Relaxed structures: Ca4AgAu2Bi

In Ca4AgAu2Bi, every Ca atom was replaced by Sr or Ba. Each began in the structure of Ca4AgAu2Bi, and the atoms and the lattice relaxed within its symmetry.

Sr4AgAu2Bi (R-3m), relaxed in PBEsol:
{"group": "R-3m", "cell": {"a": 5.373, "c": 28.11}, "sites": [["Ag", "3a", 0, 0, 0], ["Au", "6c", 0, 0, 0.2624], ["Bi", "3b", 0, 0, 0.5], ["Sr", "6c", 0, 0, 0.1206], ["Sr", "6c", 0, 0, 0.3744]]}

Sr4AgAu2Bi (R-3m), relaxed in HSE06:
{"group": "R-3m", "cell": {"a": 5.442, "c": 29.741}, "sites": [["Ag", "3a", 0, 0, 0], ["Au", "6c", 0, 0, 0.2691], ["Bi", "3b", 0, 0, 0.5], ["Sr", "6c", 0, 0, 0.1207], ["Sr", "6c", 0, 0, 0.3755]]}

Ba4AgAu2Bi (R-3m), relaxed in PBEsol:
{"group": "R-3m", "cell": {"a": 5.631, "c": 28.738}, "sites": [["Ag", "3a", 0, 0, 0], ["Au", "6c", 0, 0, 0.2585], ["Ba", "6c", 0, 0, 0.1213], ["Ba", "6c", 0, 0, 0.3745], ["Bi", "3b", 0, 0, 0.5]]}

Ba4AgAu2Bi (R-3m), relaxed in HSE06:
{"group": "R-3m", "cell": {"a": 5.747, "c": 30.293}, "sites": [["Ag", "3a", 0, 0, 0], ["Au", "6c", 0, 0, 0.2654], ["Ba", "6c", 0, 0, 0.1223], ["Ba", "6c", 0, 0, 0.3757], ["Bi", "3b", 0, 0, 0.5]]}

Ba4AgAu2Bi (R-3m), held on the lattice of Ca4AgAu2Bi, relaxed in r2SCAN:
{"group": "R-3m", "cell": {"a": 5.104, "c": 28.269}, "sites": [["Ag", "3a", 0, 0, 0], ["Au", "6c", 0, 0, 0.2557], ["Ba", "6c", 0, 0, 0.1176], ["Ba", "6c", 0, 0, 0.3752], ["Bi", "3b", 0, 0, 0.5]]}

Ba4AgAu2Bi (R-3m), held on the lattice of Ca4AgAu2Bi, relaxed in PBEsol:
{"group": "R-3m", "cell": {"a": 5.091, "c": 26.946}, "sites": [["Ag", "3a", 0, 0, 0], ["Au", "6c", 0, 0, 0.2502], ["Ba", "6c", 0, 0, 0.1175], ["Ba", "6c", 0, 0, 0.374], ["Bi", "3b", 0, 0, 0.5]]}

Ba4AgAu2Bi (R-3m), held on the lattice of Ca4AgAu2Bi, relaxed in HSE06:
{"group": "R-3m", "cell": {"a": 5.167, "c": 28.112}, "sites": [["Ag", "3a", 0, 0, 0], ["Au", "6c", 0, 0, 0.254], ["Ba", "6c", 0, 0, 0.1187], ["Ba", "6c", 0, 0, 0.3754], ["Bi", "3b", 0, 0, 0.5]]}
